Relaxed structures: GaAlSe3

In GaAlSe3, every Ga atom was replaced by Y, La or Bi. Each began in the structure of GaAlSe3, and the atoms and the lattice relaxed within its symmetry.

GaAlSe3 (R-3c), unstable to distortion according to a learned potential, relaxed in PBEsol (VASP):
{"group": "R-3c", "cell": {"a": 6.478, "c": 17.782}, "sites": [["Al", "6b", 0, 0, 0], ["Ga", "6a", 0, 0, 0.25], ["Se", "18e", 0, 0.3642, 0.25]]}

BiAlSe3 (R-3c), unstable to distortion according to a learned potential, relaxed in PBEsol (VASP):
{"group": "R-3c", "cell": {"a": 7.057, "c": 16.066}, "sites": [["Al", "6b", 0, 0, 0], ["Bi", "6a", 0, 0, 0.25], ["Se", "18e", 0, 0.407, 0.25]]}
